Relaxed structures from a DFT study of interstitial Mo in Y2O3 (Ia-3)

They can include metastable forms and reference structures, such as a clean host or a free molecule. Learned potentials proposed many of the starting structures, and made any amorphous part.

A periodic cell (MoO96Y64, charge +2, atomic moments summing to 1.8 μB), relaxed in r2SCAN:
161
Lattice="-10.6087 -10.6087 0 -10.6087 0 -10.6087 0 -10.6087 -10.6087" pbc="T T T"
O -12.174 -12.037 -20.049
O -14.721 -14.291 -19.804
O -17.279 -16.921 -19.727
Y -13.575 -16.062 -18.569
Mo -13.261 -13.261 -18.565
Y -12.948 -10.46 -18.562
Y -16.124 -13.267 -18.228
Y -10.595 -7.954 -18.214
O -14.514 -11.803 -17.473
O -17.313 -14.903 -17.384
O -9.243 -9.6 -17.403
O -16.966 -19.714 -17.298
O -14.86 -17.421 -17.284
O -11.801 -12.23 -17.327
O -14.349 -14.484 -17.082
O -19.733 -17.305 -16.955
O -12.088 -9.235 -16.927
Y -13.246 -18.238 -15.891
Y -15.909 -15.93 -15.909
Y -18.588 -13.618 -15.888
Y -10.608 -10.618 -15.898
Y -7.962 -8.306 -15.917
Y -13.293 -12.94 -15.7
O -14.432 -19.831 -14.878
O -17.395 -17.28 -14.894
O -9.126 -11.994 -14.877
O -14.428 -9.242 -14.892
O -12.111 -14.556 -14.832
O -11.643 -17.412 -14.528
O -16.932 -14.421 -14.543
O -14.911 -12.071 -14.504
O -9.593 -9.135 -14.549
O -11.651 -6.801 -14.532
O -14.532 -16.947 -14.426
O -19.834 -14.877 -14.426
O -9.225 -14.877 -14.412
O -11.987 -11.66 -14.395
O -6.695 -9.557 -14.427
Y -15.922 -18.563 -13.612
Y -10.585 -13.279 -13.58
Y -18.217 -15.911 -13.264
Y -8.308 -10.603 -13.265
Y -2.998 -10.586 -13.29
Y -12.905 -5.332 -13.285
Y -12.916 -15.935 -13.232
Y -13.617 -10.581 -13.237
Y -10.6 -18.567 -12.91
Y -15.923 -13.26 -12.895
Y -5.329 -13.243 -12.942
Y -10.611 -7.956 -12.915
O -11.99 -20.183 -12.096
O -9.218 -16.964 -12.095
O -14.533 -14.865 -12.106
O -17.297 -11.645 -12.095
O -6.689 -11.645 -12.11
O -11.994 -9.551 -12.103
O -9.24 -6.327 -12.091
O -11.644 -14.43 -11.975
O -20.199 -12.1 -11.979
O -9.573 -12.091 -11.992
O -14.872 -9.112 -11.989
O -4.271 -9.109 -11.994
O -6.356 -6.792 -11.999
O -11.612 -3.841 -12.018
O -17.41 -14.529 -11.661
O -3.803 -11.966 -11.69
O -9.121 -9.22 -11.663
O -12.091 -17.299 -11.643
O -6.788 -14.527 -11.645
O -14.42 -11.98 -11.648
O -12.094 -6.671 -11.63
Y -13.229 -2.973 -10.822
Y -10.614 -21.2 -10.613
Y -7.952 -18.215 -10.605
Y -15.911 -15.909 -10.613
Y -10.606 -15.914 -10.599
Y -13.258 -13.602 -10.603
Y -18.543 -12.904 -10.634
Y -7.984 -12.915 -10.626
Y -15.907 -10.605 -10.601
Y -10.619 -10.603 -10.607
Y -5.317 -10.599 -10.622
Y -13.261 -8.304 -10.611
Y -2.668 -8.283 -10.631
Y -7.958 -7.608 -10.618
Y -10.589 -5.31 -10.608
O -9.112 -14.534 -9.561
O -12.106 -11.982 -9.564
O -17.398 -9.216 -9.566
O -6.805 -9.226 -9.576
O -14.435 -6.677 -9.595
O -3.818 -6.677 -9.573
O -9.08 -3.935 -9.559
O -9.556 -17.416 -9.224
O -14.87 -14.42 -9.235
O -16.955 -12.097 -9.235
O -6.388 -12.101 -9.246
O -11.655 -9.108 -9.228
O -1.054 -9.1 -9.238
O -9.57 -6.79 -9.227
O -11.983 -14.87 -9.111
O -9.244 -11.643 -9.124
O -14.537 -9.553 -9.113
O -3.949 -9.543 -9.117
O -6.684 -6.347 -9.126
O -9.21 -1.01 -9.138
O -12.009 -4.109 -9.049
Y -10.613 -13.256 -8.296
Y -15.928 -7.959 -8.307
Y -5.32 -7.938 -8.303
Y -10.399 -2.646 -8.294
Y -8.322 -15.926 -7.956
Y -18.2 -10.596 -7.957
Y -12.92 -10.608 -7.953
Y -7.643 -10.578 -7.975
Y -2.994 -5.304 -7.96
Y -8.271 -5.335 -7.938
Y -10.594 -7.975 -7.609
Y -5.3 -2.656 -7.617
O -14.539 -11.652 -6.802
O -9.23 -9.566 -6.787
O -11.965 -6.37 -6.796
O -1.377 -6.36 -6.8
O -6.67 -4.269 -6.789
O -9.567 -14.424 -6.678
O -11.652 -12.101 -6.678
O -6.343 -9.123 -6.686
O -4.259 -6.805 -6.685
O -9.526 -3.811 -6.667
O -6.834 -11.977 -6.354
O -6.802 -1.379 -6.352
O -12.095 -9.235 -6.34
O -9.109 -6.686 -6.337
O -3.808 -3.931 -6.349
Y -13.265 -12.919 -5.31
Y -15.917 -10.607 -5.314
Y -10.611 -10.612 -5.301
Y -5.325 -10.602 -5.305
Y -7.956 -8.305 -5.294
Y -2.653 -7.609 -5.301
Y -10.597 -5.314 -5.291
Y -5.295 -5.31 -5.306
Y -0.007 -5.307 -5.311
Y -7.93 -2.998 -5.287
O -9.113 -11.992 -4.252
O -1.493 -3.932 -4.265
O -6.793 -6.692 -4.25
O -9.558 -9.121 -3.914
O -6.341 -3.821 -3.921
O -4.27 -1.483 -3.938
O -11.99 -11.656 -3.807
O -6.674 -9.585 -3.822
O -3.92 -6.362 -3.81
Y -10.599 -13.262 -3.018
Y -5.303 -7.956 -2.998
Y -8.306 -10.61 -2.649
Y -7.606 -5.31 -2.648
O -3.927 -4.252 -1.518
O -6.32 -6.777 -1.364
O -9.127 -9.241 -1.019
Y -5.306 -5.295 -0.015

A periodic cell (MoO96Y64), relaxed in r2SCAN:
161
Lattice="-10.6087 -10.6087 0 -10.6087 0 -10.6087 0 -10.6087 -10.6087" pbc="T T T"
Y -15.899 -15.906 -21.207
Y -10.616 -10.619 -21.202
O -12.079 -12.014 -20.1
O -14.796 -14.443 -19.812
O -17.286 -16.949 -19.719
Mo -13.265 -13.257 -18.57
Y -12.951 -10.506 -18.58
Y -13.57 -16.02 -18.55
Y -16.018 -13.246 -18.255
Y -10.605 -7.949 -18.218
O -17.326 -14.891 -17.393
O -14.509 -11.727 -17.384
O -9.236 -9.574 -17.411
O -16.964 -19.723 -17.294
O -14.869 -17.437 -17.273
O -11.729 -12.083 -17.319
O -19.731 -17.294 -16.955
O -14.44 -14.507 -17.033
O -12.089 -9.197 -16.935
Y -13.25 -18.24 -15.893
Y -15.902 -15.901 -15.929
Y -10.614 -15.908 -15.918
Y -18.574 -13.609 -15.91
Y -15.903 -10.624 -15.92
Y -10.624 -10.62 -15.925
Y -7.965 -8.303 -15.915
Y -13.246 -12.953 -15.807
O -14.432 -19.837 -14.875
O -17.403 -17.283 -14.888
O -9.116 -11.991 -14.876
O -14.415 -9.236 -14.877
O -12.086 -14.559 -14.814
O -11.644 -17.416 -14.526
O -16.949 -14.416 -14.54
O -14.892 -12.089 -14.5
O -9.584 -9.12 -14.544
O -11.651 -6.792 -14.533
O -14.531 -16.95 -14.421
O -19.838 -14.872 -14.426
O -9.221 -14.879 -14.411
O -11.969 -11.653 -14.389
O -6.691 -9.56 -14.427
Y -15.922 -18.558 -13.613
Y -10.589 -13.272 -13.587
Y -18.22 -15.911 -13.269
Y -13.608 -10.607 -13.252
Y -8.309 -10.6 -13.269
Y -3.002 -10.595 -13.279
Y -12.914 -5.309 -13.269
Y -12.911 -15.928 -13.242
Y -10.599 -18.574 -12.908
Y -15.915 -13.261 -12.907
Y -5.325 -13.251 -12.935
Y -10.611 -7.949 -12.915
O -11.991 -20.182 -12.1
O -9.222 -16.962 -12.094
O -14.531 -14.87 -12.101
O -17.293 -11.652 -12.095
O -6.692 -11.645 -12.111
O -11.99 -9.558 -12.103
O -9.24 -6.33 -12.098
O -11.642 -14.423 -11.969
O -20.182 -12.108 -11.982
O -9.571 -12.091 -11.989
O -14.871 -9.123 -11.988
O -4.269 -9.107 -11.996
O -6.353 -6.791 -11.995
O -11.632 -3.825 -12.021
O -17.408 -14.533 -11.659
O -3.827 -11.965 -11.705
O -9.123 -9.223 -11.657
O -12.09 -17.294 -11.646
O -6.797 -14.532 -11.645
O -14.417 -11.988 -11.642
O -12.106 -6.678 -11.644
Y -13.276 -2.963 -10.712
Y -7.948 -18.22 -10.605
Y -15.915 -15.906 -10.614
Y -10.603 -15.916 -10.601
Y -13.258 -13.607 -10.605
Y -18.557 -12.914 -10.611
Y -7.975 -12.912 -10.623
Y -15.91 -10.613 -10.605
Y -10.616 -10.604 -10.611
Y -5.301 -10.613 -10.605
Y -13.262 -8.311 -10.611
Y -2.663 -8.283 -10.629
Y -7.965 -7.604 -10.618
Y -10.621 -5.289 -10.598
O -9.116 -14.531 -9.564
O -12.106 -11.986 -9.566
O -17.4 -9.229 -9.566
O -6.807 -9.222 -9.573
O -14.434 -6.718 -9.587
O -3.814 -6.666 -9.575
O -9.085 -3.945 -9.564
O -6.402 -12.087 -9.254
O -9.558 -17.409 -9.228
O -14.871 -14.417 -9.232
O -16.947 -12.105 -9.23
O -11.653 -9.117 -9.226
O -1.045 -9.086 -9.248
O -9.572 -6.798 -9.227
O -11.986 -14.871 -9.112
O -9.248 -11.643 -9.118
O -14.535 -9.576 -9.113
O -3.949 -9.512 -9.131
O -6.685 -6.343 -9.127
O -12.015 -4.185 -9.135
O -9.196 -1.023 -9.129
Y -10.612 -13.259 -8.301
Y -15.916 -7.966 -8.304
Y -5.319 -7.939 -8.306
Y -10.503 -2.668 -8.265
Y -8.311 -15.916 -7.955
Y -18.211 -10.607 -7.957
Y -12.916 -10.613 -7.954
Y -7.631 -10.59 -7.967
Y -2.997 -5.302 -7.959
Y -8.283 -5.325 -7.946
Y -10.595 -7.976 -7.607
Y -5.301 -2.656 -7.611
O -14.536 -11.652 -6.801
O -9.228 -9.572 -6.785
O -11.964 -6.404 -6.782
O -1.379 -6.339 -6.8
O -6.665 -4.271 -6.794
O -9.575 -14.418 -6.682
O -11.651 -12.106 -6.681
O -6.341 -9.117 -6.686
O -4.26 -6.798 -6.687
O -9.51 -3.828 -6.659
O -6.827 -11.97 -6.349
O -12.099 -9.248 -6.338
O -9.107 -6.692 -6.34
O -3.808 -3.928 -6.347
O -6.797 -1.383 -6.348
Y -10.613 -15.91 -5.308
Y -13.264 -12.916 -5.308
Y -15.919 -10.607 -5.312
Y -10.607 -10.617 -5.299
Y -7.949 -8.31 -5.295
Y -2.651 -7.603 -5.302
Y -5.297 -5.311 -5.302
Y -7.938 -3.002 -5.29
O -9.114 -11.99 -4.254
O -6.79 -6.692 -4.255
O -1.496 -3.927 -4.27
O -9.56 -9.124 -3.917
O -6.342 -3.824 -3.923
O -4.271 -1.491 -3.943
O -11.991 -11.654 -3.811
O -6.674 -9.583 -3.813
O -3.923 -6.356 -3.81
Y -10.607 -13.263 -3.006
Y -5.301 -7.966 -2.998
Y -8.302 -10.613 -2.644
Y -7.604 -5.314 -2.644
O -3.944 -4.26 -1.523
O -6.331 -6.796 -1.37
O -9.117 -9.239 -1.026

A periodic cell (MoO96Y64, charge +6), relaxed in r2SCAN:
161
Lattice="-10.6087 -10.6087 0 -10.6087 0 -10.6087 0 -10.6087 -10.6087" pbc="T T T"
O -12.511 -12.08 -19.886
O -17.27 -16.906 -19.752
O -14.584 -14.012 -19.745
Mo -13.263 -13.261 -18.564
Y -10.566 -7.93 -18.193
O -14.443 -11.938 -17.814
O -17.259 -14.941 -17.395
O -11.941 -12.511 -17.383
O -9.255 -9.616 -17.376
O -16.968 -19.698 -17.306
O -14.846 -17.397 -17.294
O -14.015 -14.441 -17.242
O -19.72 -17.312 -16.95
O -12.092 -9.264 -16.884
Y -13.231 -18.271 -15.862
Y -15.976 -16.021 -15.851
Y -18.592 -13.632 -15.868
Y -7.947 -8.314 -15.91
Y -10.606 -5.308 -15.908
Y -10.549 -10.547 -15.804
Y -13.27 -12.998 -15.541
O -14.434 -19.83 -14.876
O -17.401 -17.297 -14.881
O -9.127 -11.985 -14.865
O -14.451 -9.253 -14.919
O -12.112 -14.582 -14.802
O -16.907 -14.449 -14.557
O -14.943 -12.091 -14.567
O -11.649 -17.408 -14.533
O -9.579 -9.122 -14.528
O -11.648 -6.803 -14.513
O -14.538 -16.96 -14.429
O -19.82 -14.875 -14.413
O -9.231 -14.874 -14.416
O -11.991 -11.677 -14.428
O -6.693 -9.558 -14.421
Y -15.924 -18.585 -13.59
Y -10.56 -13.292 -13.554
Y -2.985 -10.575 -13.319
Y -12.891 -5.349 -13.286
Y -18.209 -15.914 -13.249
Y -12.931 -15.947 -13.201
Y -13.634 -10.564 -13.234
Y -8.288 -10.599 -13.24
Y -5.356 -13.229 -12.966
Y -10.601 -18.545 -12.93
Y -15.936 -13.265 -12.89
Y -10.609 -7.967 -12.902
O -11.987 -20.17 -12.091
O -9.223 -16.963 -12.099
O -14.545 -14.856 -12.115
O -17.314 -11.646 -12.107
O -6.685 -11.647 -12.104
O -12.004 -9.555 -12.127
O -9.226 -6.335 -12.095
O -11.644 -14.434 -11.972
O -20.227 -12.072 -11.963
O -9.574 -12.089 -11.995
O -14.877 -9.11 -12.007
O -4.267 -9.113 -11.987
O -6.356 -6.795 -11.995
O -11.582 -3.822 -11.952
O -17.434 -14.519 -11.661
O -6.789 -14.537 -11.655
O -14.432 -11.974 -11.682
O -3.804 -11.939 -11.718
O -9.119 -9.222 -11.658
O -12.091 -17.3 -11.644
O -12.074 -6.659 -11.601
Y -18.541 -12.889 -10.652
Y -2.685 -8.25 -10.658
Y -10.502 -5.366 -10.67
Y -7.969 -18.207 -10.609
Y -15.911 -15.898 -10.606
Y -10.612 -15.909 -10.592
Y -13.255 -13.591 -10.603
Y -8.017 -12.93 -10.641
Y -15.919 -10.604 -10.612
Y -10.626 -10.611 -10.604
Y -5.338 -10.576 -10.64
Y -13.258 -8.326 -10.629
Y -7.938 -7.626 -10.618
O -9.104 -14.543 -9.551
O -12.111 -11.976 -9.561
O -17.414 -9.209 -9.57
O -6.802 -9.23 -9.569
O -3.828 -6.668 -9.574
O -14.432 -6.649 -9.636
O -9.126 -3.923 -9.539
O -6.416 -12.111 -9.278
O -9.557 -17.432 -9.214
O -14.868 -14.412 -9.241
O -16.989 -12.091 -9.243
O -11.667 -9.102 -9.238
O -1.071 -9.124 -9.226
O -9.563 -6.787 -9.232
O -11.977 -14.866 -9.107
O -9.246 -11.643 -9.13
O -14.549 -9.535 -9.125
O -3.975 -9.498 -9.106
O -6.693 -6.34 -9.127
O -9.266 -0.972 -9.125
O -12.082 -3.974 -8.706
Y -10.615 -13.253 -8.285
Y -15.959 -7.983 -8.327
Y -5.339 -7.897 -8.286
Y -10.24 -2.645 -8.219
Y -8.328 -15.934 -7.96
Y -18.197 -10.587 -7.951
Y -7.664 -10.559 -7.987
Y -13.526 -5.675 -7.963
Y -2.983 -5.299 -7.963
Y -12.932 -10.613 -7.948
Y -2.391 -10.237 -7.948
Y -8.252 -5.354 -7.924
Y -5.677 -13.269 -7.693
Y -10.576 -8.015 -7.625
Y -5.301 -2.66 -7.626
O -14.548 -11.655 -6.804
O -9.223 -9.573 -6.784
O -11.941 -6.415 -6.806
O -1.367 -6.378 -6.786
O -6.67 -4.27 -6.782
O -9.536 -14.43 -6.668
O -11.657 -12.109 -6.67
O -6.353 -9.126 -6.68
O -4.249 -6.811 -6.673
O -9.5 -3.802 -6.634
O -6.79 -11.99 -6.372
O -3.805 -3.937 -6.351
O -6.812 -1.369 -6.36
O -12.088 -9.245 -6.337
O -9.114 -6.683 -6.343
Y -13.27 -12.931 -5.309
Y -15.913 -10.612 -5.319
Y -10.614 -10.624 -5.306
Y -7.978 -8.287 -5.294
Y -2.659 -7.587 -5.282
Y -10.578 -5.336 -5.272
Y -5.29 -5.302 -5.307
Y -7.899 -2.983 -5.27
Y -5.414 -10.547 -5.241
O -9.091 -12.002 -4.25
O -6.797 -6.691 -4.253
O -1.484 -3.939 -4.229
O -9.56 -9.118 -3.917
O -6.342 -3.823 -3.916
O -4.272 -1.478 -3.94
O -11.98 -11.665 -3.797
O -6.69 -9.577 -3.817
O -3.912 -6.358 -3.784
Y -10.589 -13.256 -3.021
Y -5.308 -7.945 -3.009
Y -8.316 -10.607 -2.662
Y -7.628 -5.314 -2.671
O -3.925 -4.235 -1.483
O -6.337 -6.791 -1.383
O -9.124 -9.224 -1.03
Y -2.646 -2.915 -0.37
Y -10.548 -10.5 -0.06
Y -5.367 -5.366 -0.107

A periodic cell (MoO96Y64, charge +1, atomic moments summing to 0.8 μB), relaxed in r2SCAN:
161
Lattice="-10.6087 -10.6087 0 -10.6087 0 -10.6087 0 -10.6087 -10.6087" pbc="T T T"
O -12.143 -12.011 -20.071
O -14.767 -14.379 -19.815
O -17.285 -16.937 -19.726
Y -13.59 -16.057 -18.576
Mo -13.261 -13.261 -18.565
Y -12.933 -10.465 -18.555
Y -16.057 -13.271 -18.237
Y -10.594 -7.944 -18.213
O -17.315 -14.899 -17.385
O -14.511 -11.755 -17.446
O -9.238 -9.584 -17.405
O -16.965 -19.722 -17.294
O -14.867 -17.436 -17.282
O -11.756 -12.142 -17.316
O -14.38 -14.51 -17.06
O -19.729 -17.295 -16.954
O -12.081 -9.207 -16.926
Y -13.248 -18.238 -15.894
Y -15.902 -15.916 -15.921
Y -18.578 -13.612 -15.898
Y -10.617 -10.62 -15.91
Y -7.961 -8.303 -15.915
Y -13.272 -12.932 -15.769
O -14.428 -19.835 -14.874
O -17.395 -17.281 -14.889
O -9.122 -11.992 -14.877
O -14.422 -9.238 -14.888
O -12.1 -14.552 -14.84
O -11.644 -17.413 -14.528
O -16.938 -14.421 -14.542
O -14.9 -12.08 -14.511
O -9.586 -9.127 -14.545
O -11.651 -6.793 -14.531
O -14.53 -16.949 -14.426
O -19.836 -14.872 -14.424
O -9.225 -14.878 -14.413
O -11.978 -11.655 -14.39
O -6.692 -9.558 -14.424
Y -15.919 -18.559 -13.613
Y -10.59 -13.274 -13.588
Y -18.219 -15.91 -13.265
Y -8.309 -10.603 -13.267
Y -3 -10.594 -13.278
Y -12.91 -5.319 -13.273
Y -12.914 -15.927 -13.243
Y -13.613 -10.594 -13.249
Y -10.604 -18.571 -12.909
Y -15.92 -13.261 -12.904
Y -5.324 -13.248 -12.934
Y -10.611 -7.952 -12.914
O -11.993 -20.181 -12.096
O -9.222 -16.963 -12.098
O -14.533 -14.868 -12.104
O -17.296 -11.65 -12.098
O -6.69 -11.643 -12.109
O -11.991 -9.557 -12.104
O -9.241 -6.328 -12.09
O -11.646 -14.425 -11.978
O -20.193 -12.1 -11.98
O -9.57 -12.094 -11.991
O -14.872 -9.12 -11.991
O -4.27 -9.109 -11.993
O -6.355 -6.793 -11.996
O -11.623 -3.832 -12.01
O -17.409 -14.531 -11.66
O -3.815 -11.969 -11.682
O -9.12 -9.221 -11.659
O -12.094 -17.295 -11.648
O -6.792 -14.529 -11.645
O -14.42 -11.985 -11.65
O -12.101 -6.675 -11.634
Y -13.251 -2.98 -10.752
Y -7.953 -18.218 -10.607
Y -15.914 -15.908 -10.613
Y -10.605 -15.913 -10.604
Y -13.259 -13.604 -10.605
Y -18.554 -12.909 -10.624
Y -7.975 -12.913 -10.623
Y -15.91 -10.612 -10.605
Y -10.614 -10.604 -10.609
Y -5.311 -10.602 -10.615
Y -0.012 -10.605 -10.601
Y -13.261 -8.313 -10.615
Y -2.666 -8.283 -10.628
Y -7.963 -7.604 -10.615
Y -10.606 -5.296 -10.597
O -9.114 -14.532 -9.564
O -12.104 -11.984 -9.566
O -17.403 -9.226 -9.567
O -6.805 -9.224 -9.574
O -14.442 -6.705 -9.596
O -3.817 -6.673 -9.572
O -9.086 -3.935 -9.562
O -9.558 -17.408 -9.227
O -14.871 -14.418 -9.233
O -16.955 -12.102 -9.232
O -6.378 -12.099 -9.248
O -11.654 -9.113 -9.228
O -1.047 -9.085 -9.239
O -9.573 -6.791 -9.225
O -11.985 -14.87 -9.114
O -9.24 -11.645 -9.121
O -14.537 -9.567 -9.115
O -3.944 -9.535 -9.118
O -6.686 -6.343 -9.123
O -12.012 -4.157 -9.075
O -9.208 -1.013 -9.137
Y -10.613 -13.258 -8.299
Y -15.929 -7.968 -8.308
Y -5.319 -7.939 -8.304
Y -10.465 -2.642 -8.285
Y -8.314 -15.919 -7.957
Y -18.209 -10.602 -7.956
Y -12.919 -10.612 -7.954
Y -7.63 -10.589 -7.97
Y -2.996 -5.301 -7.959
Y -8.284 -5.323 -7.943
Y -10.595 -7.974 -7.609
Y -5.302 -2.654 -7.614
O -14.538 -11.651 -6.799
O -9.228 -9.569 -6.79
O -11.97 -6.377 -6.795
O -1.377 -6.345 -6.798
O -6.674 -4.267 -6.792
O -9.568 -14.419 -6.681
O -11.652 -12.103 -6.68
O -6.341 -9.121 -6.688
O -4.26 -6.8 -6.685
O -9.536 -3.814 -6.665
O -6.828 -11.978 -6.351
O -12.097 -9.239 -6.341
O -9.109 -6.689 -6.339
O -3.81 -3.929 -6.347
O -6.8 -1.381 -6.349
Y -10.613 -15.909 -5.308
Y -13.264 -12.918 -5.308
Y -10.609 -10.614 -5.3
Y -5.308 -10.616 -5.316
Y -7.951 -8.308 -5.298
Y -2.653 -7.6 -5.298
Y -10.603 -5.31 -5.298
Y -5.3 -5.309 -5.304
Y -7.939 -2.999 -5.29
Y -5.309 0.001 -5.31
O -9.114 -11.99 -4.253
O -6.794 -6.691 -4.254
O -1.495 -3.927 -4.263
O -9.559 -9.119 -3.917
O -6.344 -3.819 -3.922
O -4.268 -1.488 -3.935
O -11.99 -11.653 -3.809
O -6.673 -9.585 -3.823
O -3.923 -6.356 -3.809
Y -10.603 -13.26 -3.009
Y -5.303 -7.96 -2.999
Y -8.304 -10.611 -2.648
Y -7.605 -5.31 -2.646
O -3.936 -4.258 -1.523
O -6.328 -6.786 -1.367
O -9.128 -9.241 -1.024
Y -5.297 -5.292 -0.003

A periodic cell (MoO96Y64, charge +3, atomic moments summing to 2.7 μB), relaxed in r2SCAN:
161
Lattice="-10.6087 -10.6087 0 -10.6087 0 -10.6087 0 -10.6087 -10.6087" pbc="T T T"
O -12.253 -12.036 -19.993
O -14.689 -14.269 -19.79
O -17.276 -16.921 -19.732
Y -13.579 -16.148 -18.581
Mo -13.261 -13.261 -18.565
Y -12.944 -10.374 -18.549
Y -16.148 -13.277 -18.247
Y -10.579 -7.933 -18.207
O -14.486 -11.833 -17.556
O -17.3 -14.911 -17.383
O -9.247 -9.6 -17.398
O -16.971 -19.712 -17.296
O -14.861 -17.424 -17.291
O -11.834 -12.252 -17.341
O -14.27 -14.485 -17.137
O -19.725 -17.303 -16.95
O -12.08 -9.222 -16.914
Y -13.241 -18.252 -15.887
Y -15.917 -15.946 -15.896
Y -18.589 -13.619 -15.883
Y -10.592 -10.605 -15.88
Y -7.96 -8.31 -15.908
Y -13.277 -12.943 -15.678
O -14.431 -19.831 -14.874
O -17.386 -17.282 -14.9
O -9.127 -11.994 -14.876
O -14.429 -9.246 -14.905
O -12.112 -14.555 -14.832
O -16.922 -14.428 -14.55
O -11.645 -17.409 -14.534
O -14.912 -12.079 -14.527
O -9.597 -9.136 -14.544
O -11.646 -6.797 -14.523
O -14.528 -16.95 -14.431
O -19.828 -14.876 -14.42
O -9.23 -14.877 -14.417
O -11.987 -11.661 -14.402
O -6.693 -9.555 -14.422
Y -15.921 -18.566 -13.606
Y -10.583 -13.281 -13.574
Y -18.212 -15.918 -13.264
Y -8.302 -10.601 -13.26
Y -2.997 -10.59 -13.294
Y -12.903 -5.334 -13.285
Y -12.917 -15.931 -13.227
Y -13.619 -10.579 -13.237
Y -10.602 -18.565 -12.916
Y -15.927 -13.262 -12.895
Y -5.331 -13.241 -12.948
Y -10.604 -7.954 -12.907
O -11.995 -20.18 -12.091
O -9.222 -16.966 -12.1
O -14.537 -14.863 -12.11
O -17.304 -11.646 -12.102
O -6.684 -11.644 -12.105
O -11.992 -9.551 -12.113
O -9.24 -6.317 -12.081
O -11.644 -14.429 -11.976
O -20.21 -12.094 -11.971
O -9.57 -12.091 -11.995
O -14.876 -9.115 -11.999
O -4.269 -9.112 -11.988
O -6.358 -6.795 -11.996
O -11.611 -3.834 -11.995
O -17.418 -14.53 -11.666
O -14.423 -11.981 -11.661
O -3.802 -11.967 -11.69
O -9.118 -9.221 -11.662
O -12.092 -17.299 -11.648
O -6.787 -14.528 -11.645
O -12.094 -6.667 -11.617
Y -13.245 -2.97 -10.843
Y -10.606 -21.184 -10.626
Y -7.954 -18.211 -10.613
Y -15.912 -15.904 -10.611
Y -10.607 -15.912 -10.6
Y -13.257 -13.6 -10.602
Y -18.542 -12.903 -10.639
Y -7.991 -12.917 -10.627
Y -15.911 -10.611 -10.606
Y -10.618 -10.606 -10.607
Y -5.315 -10.598 -10.619
Y -13.26 -8.322 -10.622
Y -2.673 -8.269 -10.635
Y -7.957 -7.611 -10.616
Y -10.576 -5.322 -10.612
O -9.108 -14.536 -9.559
O -12.105 -11.98 -9.566
O -17.407 -9.218 -9.572
O -6.801 -9.229 -9.573
O -14.443 -6.691 -9.607
O -3.821 -6.671 -9.574
O -9.099 -3.926 -9.556
O -6.386 -12.112 -9.251
O -9.552 -17.418 -9.226
O -14.871 -14.418 -9.237
O -16.967 -12.099 -9.236
O -11.659 -9.107 -9.231
O -1.054 -9.098 -9.231
O -9.572 -6.787 -9.224
O -11.981 -14.871 -9.113
O -9.242 -11.643 -9.125
O -14.541 -9.555 -9.118
O -3.947 -9.527 -9.105
O -6.691 -6.344 -9.126
O -9.223 -1.002 -9.138
O -12.037 -4.08 -8.965
Y -10.615 -13.257 -8.295
Y -15.944 -7.98 -8.315
Y -5.323 -7.923 -8.301
Y -10.374 -2.636 -8.274
Y -8.323 -15.926 -7.957
Y -18.2 -10.595 -7.955
Y -12.923 -10.614 -7.952
Y -7.644 -10.582 -7.976
Y -2.992 -5.298 -7.96
Y -8.27 -5.33 -7.937
Y -10.591 -7.99 -7.612
Y -5.299 -2.656 -7.618
O -14.542 -11.651 -6.8
O -9.223 -9.569 -6.787
O -11.967 -6.385 -6.808
O -1.373 -6.357 -6.795
O -6.672 -4.269 -6.788
O -9.556 -14.423 -6.677
O -11.651 -12.104 -6.676
O -6.342 -9.126 -6.689
O -4.255 -6.805 -6.681
O -9.528 -3.801 -6.662
O -6.815 -11.986 -6.357
O -6.806 -1.377 -6.354
O -12.093 -9.241 -6.339
O -9.113 -6.683 -6.34
O -3.81 -3.932 -6.346
Y -10.612 -15.91 -5.307
Y -13.266 -12.922 -5.31
Y -15.916 -10.61 -5.313
Y -10.611 -10.618 -5.302
Y -5.338 -10.591 -5.301
Y -7.958 -8.302 -5.297
Y -2.654 -7.591 -5.291
Y -10.599 -5.314 -5.294
Y -5.296 -5.306 -5.306
Y -7.923 -2.996 -5.286
O -6.796 -6.692 -4.251
O -1.491 -3.932 -4.251
O -9.104 -11.991 -4.247
O -9.556 -9.117 -3.917
O -6.344 -3.821 -3.918
O -4.27 -1.484 -3.937
O -11.986 -11.658 -3.803
O -6.674 -9.596 -3.832
O -3.922 -6.362 -3.8
Y -10.596 -13.259 -3.018
Y -5.31 -7.959 -3.006
Y -7.612 -5.312 -2.652
Y -8.311 -10.604 -2.649
O -3.927 -4.251 -1.51
O -6.318 -6.777 -1.369
O -9.137 -9.239 -1.013
Y -5.322 -5.307 -0.033
